Relaxed structures: ScInN2

One point defect at a time was put into ScInN2: N vacancy (next to 6 In); N vacancy (next to 6 Sc); Sc vacancy. The perfect cell has 32 atoms. Its lattice was held, and the atoms relaxed.

A neutral N vacancy (next to 6 Sc) in ScInN2 (R-3m), 32-atom cell, relaxed in PBE:
{"group": "R-3m", "cell": {"a": 6.538, "c": 31.759}, "sites": [["In", "6c", 0, 0, 0.1232], ["In", "18h", 0.0021, 0.501, 0.1236], ["N", "3b", 0, 0, 0.5], ["N", "6c", 0, 0, 0.2538], ["N", "9d", 0, 0.5, 0.5], ["N", "9e", 0, 0.5, 0], ["N", "18h", 0.0026, 0.5013, 0.7463], ["Sc", "6c", 0, 0, 0.3731], ["Sc", "18h", 0.0109, 0.5054, 0.3754]]}

A neutral Sc vacancy in ScInN2 (R-3m), 32-atom cell, spin-polarized, relaxed in PBE:
{"group": "R3m", "cell": {"a": 6.538, "c": 31.759}, "sites": [["In", "3a", 0, 0, 0.3745], ["In", "3a", 0, 0, 0.6232], ["In", "9b", 0.0009, 0.5005, 0.623], ["In", "9b", 0.1702, 0.3403, 0.7127], ["N", "3a", 0, 0, 0.0003], ["N", "3a", 0, 0, 0.2456], ["N", "3a", 0, 0, 0.4996], ["N", "3a", 0, 0, 0.7542], ["N", "9b", 0.0038, 0.5019, 0.2474], ["N", "9b", 0.0198, 0.5099, 0.5027], ["N", "9b", 0.1679, 0.3358, 0.3329], ["N", "9b", 0.1767, 0.3534, 0.0843], ["Sc", "3a", 0, 0, 0.8749], ["Sc", "9b", 0.0081, 0.504, 0.8714], ["Sc", "9b", 0.1677, 0.3353, 0.4596]]}
